Relaxed structures: Cu3TaAs2I2

The As and I atoms of Cu3TaAs2I2 were arranged in different patterns on the sites that they share. All patterns used one cell of 16 atoms with 8 of these sites, and the atoms and the lattice relaxed.

Cu3TaAs2I2 (Cmm2), relaxed in PBEsol (VASP):
{"group": "Cmm2", "cell": {"a": 8.07, "b": 8.153, "c": 5.799}, "sites": [["As", "4e", 0, 0.2441, 0.75], ["Cu", "2a", 0, 0, 0.524], ["Cu", "4c", 0.25, 0.25, 0.9663], ["I", "4d", 0.2308, 0.5, 0.2719], ["Ta", "2a", 0, 0, 0.9997]]}
